Relaxed structures: TiWRuCu

In TiWRuCu, every Ru atom was replaced by Rh, Ir or Pt. Each began in the structure of TiWRuCu, and the atoms and the lattice relaxed within its symmetry.

TiWRuCu (P4mm), relaxed in r2SCAN:
{"group": "P4mm", "cell": {"a": 3.124, "c": 5.87}, "sites": [["Cu", "1a", 0, 0, 0.8703], ["Ru", "1b", 0.5, 0.5, 0.1225], ["Ti", "1b", 0.5, 0.5, 0.6477], ["W", "1a", 0, 0, 0.3595]]}

TiWRuCu (P4mm), relaxed in r2SCAN+SOC:
{"group": "P4mm", "cell": {"a": 3.123, "c": 5.872}, "sites": [["Cu", "1a", 0, 0, 0.8703], ["Ru", "1b", 0.5, 0.5, 0.1227], ["Ti", "1b", 0.5, 0.5, 0.6475], ["W", "1a", 0, 0, 0.3595]]}

TiWRhCu (P4mm), relaxed in PBEsol:
{"group": "P4mm", "cell": {"a": 3.123, "c": 5.791}, "sites": [["Cu", "1a", 0, 0, 0.8709], ["Rh", "1b", 0.5, 0.5, 0.1185], ["Ti", "1b", 0.5, 0.5, 0.6462], ["W", "1a", 0, 0, 0.3644]]}

TiWRhCu (P4mm), relaxed in r2SCAN+SOC:
{"group": "P4mm", "cell": {"a": 3.133, "c": 5.846}, "sites": [["Cu", "1a", 0, 0, 0.8713], ["Rh", "1b", 0.5, 0.5, 0.1193], ["Ti", "1b", 0.5, 0.5, 0.6461], ["W", "1a", 0, 0, 0.3633]]}

TiWIrCu (P4mm), relaxed in r2SCAN:
{"group": "P4mm", "cell": {"a": 3.146, "c": 5.853}, "sites": [["Cu", "1a", 0, 0, 0.8696], ["Ir", "1b", 0.5, 0.5, 0.1187], ["Ti", "1b", 0.5, 0.5, 0.6475], ["W", "1a", 0, 0, 0.3642]]}

TiWIrCu (P4mm), relaxed in PBEsol:
{"group": "P4mm", "cell": {"a": 3.135, "c": 5.806}, "sites": [["Cu", "1a", 0, 0, 0.8694], ["Ir", "1b", 0.5, 0.5, 0.1178], ["Ti", "1b", 0.5, 0.5, 0.6475], ["W", "1a", 0, 0, 0.3653]]}

TiWIrCu (P4mm), relaxed in r2SCAN+SOC:
{"group": "P4mm", "cell": {"a": 3.149, "c": 5.845}, "sites": [["Cu", "1a", 0, 0, 0.8701], ["Ir", "1b", 0.5, 0.5, 0.119], ["Ti", "1b", 0.5, 0.5, 0.6472], ["W", "1a", 0, 0, 0.3638]]}

TiWPtCu (P4mm), relaxed in r2SCAN:
{"group": "P4mm", "cell": {"a": 3.212, "c": 5.732}, "sites": [["Cu", "1a", 0, 0, 0.8721], ["Pt", "1b", 0.5, 0.5, 0.1168], ["Ti", "1b", 0.5, 0.5, 0.6464], ["W", "1a", 0, 0, 0.3648]]}

TiWPtCu (P4mm), relaxed in PBEsol:
{"group": "P4mm", "cell": {"a": 3.198, "c": 5.69}, "sites": [["Cu", "1a", 0, 0, 0.8719], ["Pt", "1b", 0.5, 0.5, 0.1161], ["Ti", "1b", 0.5, 0.5, 0.6461], ["W", "1a", 0, 0, 0.3659]]}

TiWPtCu (P4mm), relaxed in r2SCAN+SOC:
{"group": "P4mm", "cell": {"a": 3.211, "c": 5.729}, "sites": [["Cu", "1a", 0, 0, 0.8725], ["Pt", "1b", 0.5, 0.5, 0.1167], ["Ti", "1b", 0.5, 0.5, 0.6464], ["W", "1a", 0, 0, 0.3644]]}
